Relaxed structures from a DFT study of Mg on Zn's site in ZnSe (F-43m); neutral

They can include metastable forms, forms that only their symmetry keeps from distorting, and reference structures, such as a clean host or a free molecule. Many lattices were held, and may come from another functional.

A supercell with the defect (1 Mg, 32 Se and 31 Zn atoms), relaxed in r2SCAN:
64
Lattice="0 11.3337 0 -11.3337 0 0 0 0 11.3337" pbc="T T T"
Zn -5.668 -0.001 0.001
Zn -8.485 2.849 0.004
Zn -2.851 2.848 -0.001
Zn -5.668 5.665 0.001
Zn -0.001 5.665 0.001
Zn -2.852 8.482 0.004
Mg -0.001 11.331 0.002
Se -4.249 1.419 1.416
Se -7.073 4.26 1.42
Se -1.416 4.252 1.416
Se -9.915 7.085 1.416
Se -4.258 7.076 1.42
Se -7.082 9.918 1.416
Se -9.869 1.465 1.462
Se -1.462 9.871 1.463
Zn -5.666 2.833 2.836
Zn -8.501 5.667 2.835
Zn -2.835 5.664 2.835
Zn -5.67 8.498 2.835
Zn -8.485 0.002 2.852
Zn -11.332 2.849 2.852
Zn -0.003 8.482 2.852
Zn -2.852 11.33 2.852
Se -1.416 1.419 4.249
Se -4.249 4.252 4.249
Se -7.082 7.085 4.249
Se -9.915 9.918 4.249
Se -7.073 1.423 4.258
Se -9.911 4.261 4.258
Se -1.42 7.076 4.258
Se -4.258 9.914 4.258
Zn -8.501 2.833 5.67
Zn -2.836 2.833 5.666
Zn -5.668 5.666 5.668
Zn -0.002 5.665 5.668
Zn -8.501 8.498 5.666
Zn -2.836 8.498 5.67
Zn -5.668 11.332 5.668
Zn -0.002 11.332 5.668
Se -9.915 1.419 7.082
Se -4.258 1.423 7.073
Se -7.082 4.252 7.082
Se -1.42 4.26 7.073
Se -9.911 7.076 7.073
Se -4.249 7.085 7.082
Se -7.073 9.914 7.073
Se -1.416 9.918 7.082
Zn -2.851 0.002 8.485
Zn -5.67 2.833 8.501
Zn -0.004 2.849 8.485
Zn -8.501 5.664 8.501
Zn -2.836 5.667 8.501
Zn -5.666 8.498 8.501
Zn 0.001 8.482 8.484
Zn -8.485 11.33 8.485
Se -7.082 1.419 9.915
Se -1.461 1.465 9.869
Se -9.915 4.252 9.915
Se -4.257 4.26 9.911
Se -7.073 7.076 9.911
Se -1.416 7.085 9.915
Se -9.869 9.871 9.868
Se -4.249 9.918 9.915
Zn -8.485 8.482 11.332

A supercell with the defect (1 Mg, 108 Se and 107 Zn atoms), relaxed in r2SCAN:
216
Lattice="0 17.0006 0 -17.0006 0 0 0 0 17.0006" pbc="T T T"
Zn -11.334 0 0
Zn -5.666 0 0
Mg 0.001 0 -0.001
Zn -8.5 2.834 0
Zn -14.147 2.853 0.003
Zn -11.326 5.675 -0.001
Zn -5.675 5.675 0.001
Zn 0 5.666 0
Zn -14.167 8.5 0
Zn -8.5 8.5 0
Zn -2.834 8.5 0
Zn -11.326 11.326 0.002
Zn -5.675 11.326 -0.001
Zn 0 11.334 0
Zn -2.853 14.147 0.003
Zn -8.5 14.167 0
Se -9.917 1.417 1.417
Se -4.251 1.418 1.418
Se -12.736 4.265 1.421
Se -7.085 4.251 1.417
Se -1.418 4.251 1.418
Se -15.584 7.083 1.417
Se -9.913 7.087 1.418
Se -4.251 7.085 1.417
Se -12.749 9.916 1.417
Se -7.087 9.914 1.418
Se -1.417 9.917 1.417
Se -15.582 12.75 1.418
Se -9.916 12.75 1.417
Se -4.264 12.736 1.421
Se -12.75 15.583 1.418
Se -7.083 15.584 1.417
Se -15.535 1.466 1.466
Se -1.465 15.535 1.465
Zn -8.5 0 2.834
Zn -11.33 2.836 2.836
Zn -5.669 2.834 2.834
Zn -14.165 5.671 2.836
Zn -8.5 5.668 2.834
Zn -2.834 5.668 2.834
Zn -11.332 8.501 2.834
Zn -5.669 8.5 2.834
Zn 0 8.5 2.834
Zn -14.167 11.332 2.834
Zn -8.501 11.332 2.834
Zn -2.836 11.329 2.836
Zn -11.332 14.166 2.834
Zn -5.671 14.165 2.836
Zn -14.147 0.002 2.854
Zn -16.998 2.853 2.854
Zn -0.002 14.147 2.854
Zn -2.853 16.998 2.854
Se -12.736 1.421 4.264
Se -7.085 1.417 4.251
Se -1.418 1.418 4.251
Se -15.579 4.265 4.264
Se -9.914 4.253 4.252
Se -4.25 4.251 4.25
Se -12.748 7.086 4.252
Se -7.084 7.084 4.251
Se -1.417 7.085 4.251
Se -15.583 9.916 4.251
Se -9.917 9.917 4.251
Se -4.252 9.914 4.252
Se -7.086 12.748 4.252
Se -1.421 12.736 4.264
Se -12.75 12.75 4.25
Se -15.582 15.583 4.251
Se -9.916 15.583 4.251
Se -4.264 15.58 4.264
Zn -11.326 -0.001 5.675
Zn -5.675 0.001 5.675
Zn 0 0 5.667
Zn -14.165 2.836 5.671
Zn -8.5 2.834 5.668
Zn -2.834 2.834 5.669
Zn -11.333 5.668 5.668
Zn -5.667 5.667 5.667
Zn -0.001 5.675 5.675
Zn -14.166 8.501 5.669
Zn -8.5 8.5 5.668
Zn -2.835 8.5 5.669
Zn -11.334 11.333 5.667
Zn -5.668 11.333 5.668
Zn 0.001 11.326 5.675
Zn -14.166 14.166 5.669
Zn -8.501 14.166 5.669
Zn -2.836 14.165 5.671
Se -15.583 1.417 7.084
Se -9.913 1.419 7.087
Se -4.251 1.417 7.085
Se -12.748 4.253 7.086
Se -7.084 4.251 7.084
Se -1.417 4.251 7.085
Se -15.582 7.087 7.087
Se -9.916 7.084 7.084
Se -4.251 7.084 7.084
Se -12.749 9.917 7.084
Se -7.084 9.917 7.084
Se -1.418 9.913 7.087
Se -15.583 12.749 7.085
Se -9.917 12.749 7.084
Se -4.252 12.748 7.086
Se -12.749 15.583 7.085
Se -7.087 15.582 7.087
Se -1.417 15.584 7.084
Zn -14.167 0 8.5
Zn -8.5 0 8.5
Zn -2.834 0 8.5
Zn -11.332 2.834 8.501
Zn -5.669 2.834 8.5
Zn 0 2.834 8.5
Zn -14.167 5.668 8.501
Zn -8.5 5.668 8.5
Zn -2.834 5.668 8.5
Zn -11.333 8.5 8.5
Zn -5.668 8.5 8.5
Zn 0 8.5 8.5
Zn -14.167 11.332 8.5
Zn -8.5 11.333 8.5
Zn -2.834 11.332 8.501
Zn -11.332 14.166 8.5
Zn -5.669 14.166 8.501
Zn 0 14.167 8.5
Se -12.749 1.417 9.916
Se -7.087 1.419 9.913
Se -1.417 1.417 9.917
Se -15.583 4.251 9.916
Se -9.917 4.251 9.917
Se -4.252 4.253 9.914
Se -12.749 7.084 9.917
Se -7.084 7.084 9.916
Se -1.418 7.087 9.913
Se -15.582 9.914 9.913
Se -9.916 9.917 9.916
Se -4.251 9.917 9.917
Se -12.748 12.748 9.914
Se -7.084 12.749 9.917
Se -1.417 12.749 9.916
Se -15.583 15.584 9.917
Se -9.913 15.582 9.913
Se -4.251 15.583 9.916
Zn -11.326 0.001 11.326
Zn -5.675 -0.002 11.326
Zn 0 0 11.333
Zn -14.166 2.834 11.332
Zn -8.501 2.834 11.332
Zn -2.836 2.836 11.329
Zn -11.333 5.667 11.333
Zn -5.668 5.667 11.333
Zn 0.001 5.675 11.326
Zn -14.167 8.5 11.332
Zn -8.5 8.5 11.333
Zn -2.835 8.501 11.332
Zn -11.333 11.333 11.333
Zn -5.667 11.333 11.334
Zn -0.002 11.326 11.326
Zn -14.165 14.165 11.329
Zn -8.5 14.166 11.332
Zn -2.834 14.166 11.332
Se -15.582 1.418 12.749
Se -9.916 1.417 12.749
Se -4.264 1.421 12.736
Se -12.75 4.251 12.75
Se -7.086 4.253 12.748
Se -1.421 4.265 12.736
Se -15.583 7.085 12.749
Se -9.917 7.084 12.749
Se -4.252 7.086 12.748
Se -12.748 9.914 12.748
Se -7.084 9.917 12.749
Se -1.417 9.916 12.749
Se -15.579 12.736 12.736
Se -9.914 12.748 12.748
Se -4.25 12.75 12.75
Se -12.736 15.58 12.736
Se -7.085 15.583 12.749
Se -1.418 15.583 12.749
Zn -2.853 0.002 14.147
Zn -0.002 2.854 14.147
Zn -16.998 14.147 14.147
Zn -14.147 16.998 14.147
Zn -8.5 0 14.167
Zn -11.332 2.834 14.167
Zn -5.671 2.836 14.165
Zn -14.167 5.668 14.167
Zn -8.501 5.668 14.167
Zn -2.836 5.671 14.165
Zn -11.332 8.5 14.167
Zn -5.668 8.501 14.167
Zn 0 8.5 14.167
Zn -14.165 11.329 14.165
Zn -8.5 11.332 14.167
Zn -2.834 11.332 14.167
Zn -11.33 14.165 14.165
Zn -5.669 14.166 14.167
Se -1.465 1.466 15.534
Se -15.535 15.535 15.534
Se -12.75 1.418 15.582
Se -7.083 1.417 15.584
Se -15.582 4.251 15.582
Se -9.916 4.251 15.583
Se -4.264 4.265 15.58
Se -12.749 7.085 15.583
Se -7.087 7.087 15.582
Se -1.417 7.083 15.584
Se -15.584 9.917 15.584
Se -9.913 9.914 15.582
Se -4.251 9.916 15.583
Se -12.736 12.736 15.58
Se -7.085 12.75 15.583
Se -1.418 12.75 15.582
Se -9.917 15.584 15.584
Se -4.251 15.583 15.582
Zn -2.853 2.853 16.998
Zn -14.147 14.147 16.998

A supercell with the defect (1 Mg, 32 Se and 31 Zn atoms), relaxed in HSE06 with r2SCAN's correction to the forces for the k-mesh:
64
Lattice="0 11.401 0 -11.401 0 0 0 0 11.401" pbc="T T T"
Zn -5.702 -0.001 0.002
Zn -8.536 2.865 0.002
Zn -2.866 2.865 -0.001
Zn -5.702 5.699 0.002
Zn -0.001 5.699 0.001
Zn -8.536 8.535 -0.001
Zn -2.867 8.534 0.002
Mg -0.002 11.398 0.002
Se -4.274 1.427 1.425
Se -7.117 4.284 1.428
Se -1.425 4.277 1.425
Se -9.974 7.127 1.424
Se -4.282 7.119 1.428
Se -7.124 9.977 1.425
Se -9.932 1.469 1.466
Se -1.468 9.934 1.468
Zn -8.536 0.001 2.866
Zn -5.7 2.85 2.853
Zn -11.4 2.865 2.866
Zn -8.552 5.701 2.852
Zn -2.852 5.698 2.852
Zn -5.703 8.549 2.852
Zn -0.002 8.534 2.867
Zn -2.867 11.399 2.867
Se -7.116 1.43 4.283
Se -1.424 1.427 4.274
Se -9.971 4.285 4.282
Se -4.274 4.277 4.275
Se -7.124 7.127 4.275
Se -1.428 7.119 4.282
Se -9.974 9.977 4.274
Se -4.282 9.973 4.282
Zn -8.551 2.85 5.703
Zn -2.852 2.85 5.7
Zn -5.702 5.699 5.702
Zn -0.002 5.698 5.702
Zn -8.552 8.549 5.7
Zn -2.852 8.549 5.703
Zn -5.702 11.399 5.702
Zn -0.002 11.399 5.701
Se -9.974 1.427 7.124
Se -4.282 1.43 7.116
Se -7.124 4.277 7.124
Se -1.428 4.284 7.117
Se -9.971 7.119 7.116
Se -4.275 7.126 7.124
Se -7.117 9.973 7.117
Se -1.425 9.976 7.124
Zn -2.866 0.002 8.537
Zn -0.002 2.864 8.537
Zn 0.001 8.535 8.536
Zn -8.536 11.399 8.536
Zn -5.703 2.85 8.551
Zn -8.551 5.698 8.551
Zn -2.852 5.701 8.551
Zn -5.7 8.549 8.552
Se -1.466 1.469 9.933
Se -9.931 9.934 9.931
Se -7.124 1.427 9.974
Se -9.974 4.277 9.974
Se -4.282 4.285 9.971
Se -7.116 7.119 9.971
Se -1.424 7.127 9.974
Se -4.274 9.977 9.974

A supercell with the defect (1 Mg, 32 Se and 31 Zn atoms), relaxed in PBEsol with r2SCAN's correction to the forces for the k-mesh:
64
Lattice="0 11.2805 0 -11.2805 0 0 0 0 11.2805" pbc="T T T"
Zn -8.443 2.837 0.001
Zn -2.84 2.837 0.001
Zn -5.642 5.639 0.001
Zn -0.002 5.638 0.001
Zn -8.443 8.441 0
Zn -2.84 8.44 0.002
Zn -5.642 11.279 0.002
Mg -0.002 11.277 0.002
Se -4.229 1.412 1.409
Se -7.039 4.241 1.413
Se -1.409 4.232 1.41
Se -4.238 7.042 1.413
Se -9.868 7.051 1.409
Se -7.049 9.871 1.41
Se -9.816 1.465 1.461
Se -1.463 9.817 1.463
Zn -8.444 0 2.84
Zn -5.64 2.82 2.822
Zn 0 2.837 2.84
Zn -8.461 5.641 2.822
Zn -2.822 5.637 2.822
Zn -0.002 8.44 2.84
Zn -5.643 8.458 2.822
Zn -2.84 11.279 2.84
Se -7.039 1.417 4.239
Se -1.409 1.412 4.229
Se -9.864 4.241 4.238
Se -4.229 4.232 4.229
Se -1.414 7.042 4.239
Se -7.049 7.051 4.229
Se -9.868 9.871 4.229
Se -4.238 9.867 4.238
Zn -8.461 2.819 5.644
Zn -2.822 2.82 5.64
Zn -5.642 5.639 5.642
Zn -0.002 5.638 5.641
Zn -8.461 8.459 5.64
Zn -2.823 8.458 5.644
Zn -5.642 11.279 5.641
Zn -0.002 11.278 5.642
Se -9.869 1.412 7.048
Se -4.238 1.416 7.039
Se -7.049 4.232 7.049
Se -1.413 4.241 7.039
Se -9.864 7.042 7.039
Se -4.23 7.051 7.049
Se -7.039 9.867 7.039
Se -1.41 9.871 7.049
Zn -8.443 -0.001 8.443
Zn -2.84 0 8.444
Zn -0.001 2.837 8.443
Zn -0.001 8.44 8.443
Zn -5.643 2.819 8.461
Zn -8.461 5.637 8.461
Zn -2.822 5.64 8.461
Zn -5.64 8.459 8.461
Se -1.461 1.465 9.816
Se -9.815 9.819 9.815
Se -7.048 1.412 9.868
Se -9.868 4.232 9.868
Se -4.238 4.241 9.864
Se -7.039 7.042 9.864
Se -1.409 7.051 9.868
Se -4.229 9.872 9.868
